Relaxed structures: C8H8N2O2

In C8H8N2O2 at 3 GPa, every O atom was replaced by S or Se. Each began in the structure of C8H8N2O2, and the atoms and the lattice relaxed at 3 GPa within its symmetry.

C8H8N2O2 (C2/c), at 3 GPa, relaxed in HSE06+D3 (VASP):
{"group": "C2/c", "cell": {"a": 9.343, "b": 10.426, "c": 7.427, "beta": 117.89}, "sites": [["C", "4e", 0, 0.0784, 0.25], ["C", "4e", 0, 0.3423, 0.25], ["C", "8f", 0.0628, 0.277, 0.4341], ["C", "8f", 0.0649, 0.1436, 0.4331], ["C", "8f", 0.1268, 0.3529, 0.6188], ["H", "4e", 0, 0.0252, 0.75], ["H", "4e", 0, 0.446, 0.25], ["H", "8f", 0.1189, 0.0905, 0.574], ["H", "8f", 0.1309, 0.4562, 0.6036], ["H", "8f", 0.2268, 0.1622, 0.9282], ["N", "8f", 0.177, 0.3031, 0.794], ["O", "8f", 0.2294, 0.3926, 0.9478]]}

C8H8N2S2 (C2/c), at 3 GPa, relaxed in HSE06+D3 (VASP):
{"group": "C2/c", "cell": {"a": 9.267, "b": 11.993, "c": 7.658, "beta": 118.79}, "sites": [["C", "4e", 0, 0.1086, 0.25], ["C", "4e", 0, 0.3381, 0.25], ["C", "8f", 0.0589, 0.2816, 0.4296], ["C", "8f", 0.0614, 0.165, 0.4295], ["C", "8f", 0.1175, 0.3515, 0.6025], ["H", "4e", 0, 0.0184, 0.25], ["H", "4e", 0, 0.4284, 0.25], ["H", "8f", 0.1121, 0.1177, 0.5666], ["H", "8f", 0.1164, 0.4407, 0.5788], ["H", "8f", 0.1833, 0.235, 0.8195], ["N", "8f", 0.176, 0.3192, 0.7844], ["S", "8f", 0.2477, 0.095, 0.0172]]}

C8H8N2S2 (C2/c), at 3 GPa, relaxed in rVV10 (our DFT code):
{"group": "C2/c", "cell": {"a": 9.183, "b": 12.011, "c": 7.707, "beta": 118.51}, "sites": [["C", "4e", 0, 0.1075, 0.25], ["C", "4e", 0, 0.3385, 0.25], ["C", "8f", 0.0584, 0.2817, 0.4295], ["C", "8f", 0.0613, 0.1642, 0.4294], ["C", "8f", 0.1163, 0.3515, 0.6014], ["H", "4e", 0, 0.0167, 0.25], ["H", "4e", 0, 0.4293, 0.25], ["H", "8f", 0.1125, 0.1168, 0.5663], ["H", "8f", 0.1148, 0.4413, 0.5789], ["H", "8f", 0.1835, 0.2335, 0.8199], ["N", "8f", 0.1757, 0.3184, 0.7839], ["S", "8f", 0.2461, 0.0933, 0.0169]]}

C8H8N2S2 (C2/c), at 3 GPa, relaxed in r2SCAN+D3(BJ) (our DFT code):
{"group": "C2/c", "cell": {"a": 9.114, "b": 11.975, "c": 7.655, "beta": 118.52}, "sites": [["C", "4e", 0, 0.1072, 0.25], ["C", "4e", 0, 0.3375, 0.25], ["C", "8f", 0.0588, 0.2808, 0.4296], ["C", "8f", 0.062, 0.1637, 0.4295], ["C", "8f", 0.117, 0.3506, 0.6015], ["H", "4e", 0, 0.0168, 0.25], ["H", "4e", 0, 0.428, 0.25], ["H", "8f", 0.1136, 0.1165, 0.5665], ["H", "8f", 0.1151, 0.44, 0.5787], ["H", "8f", 0.1841, 0.2332, 0.8201], ["N", "8f", 0.1761, 0.3177, 0.7838], ["S", "8f", 0.2471, 0.0948, 0.0183]]}

C8H8N2Se2 (C2/c), at 3 GPa, relaxed in HSE06+D3 (VASP):
{"group": "C2/c", "cell": {"a": 9.333, "b": 12.445, "c": 7.779, "beta": 118.89}, "sites": [["C", "4e", 0, 0.1142, 0.25], ["C", "4e", 0, 0.3354, 0.25], ["C", "8f", 0.0575, 0.2808, 0.4266], ["C", "8f", 0.0604, 0.1685, 0.4267], ["C", "8f", 0.1138, 0.3481, 0.5972], ["H", "4e", 0, 0.0271, 0.25], ["H", "4e", 0, 0.4225, 0.25], ["H", "8f", 0.11, 0.1231, 0.562], ["H", "8f", 0.1101, 0.4341, 0.5724], ["H", "8f", 0.1815, 0.2365, 0.8116], ["N", "8f", 0.1729, 0.3172, 0.7761], ["Se", "8f", 0.2452, 0.0904, 0.0112]]}

C8H8N2Se2 (C2/c), at 3 GPa, relaxed in r2SCAN+D3(BJ) (our DFT code):
{"group": "C2/c", "cell": {"a": 9.179, "b": 12.421, "c": 7.782, "beta": 118.82}, "sites": [["C", "4e", 0, 0.1132, 0.25], ["C", "4e", 0, 0.3354, 0.25], ["C", "8f", 0.058, 0.2806, 0.4268], ["C", "8f", 0.0618, 0.1676, 0.427], ["C", "8f", 0.1144, 0.3477, 0.5967], ["H", "4e", 0, 0.026, 0.25], ["H", "4e", 0, 0.4226, 0.25], ["H", "8f", 0.1112, 0.4339, 0.5731], ["H", "8f", 0.1133, 0.1224, 0.5624], ["H", "8f", 0.1815, 0.2351, 0.8119], ["N", "8f", 0.1735, 0.3161, 0.776], ["Se", "8f", 0.2433, 0.0905, 0.0122]]}
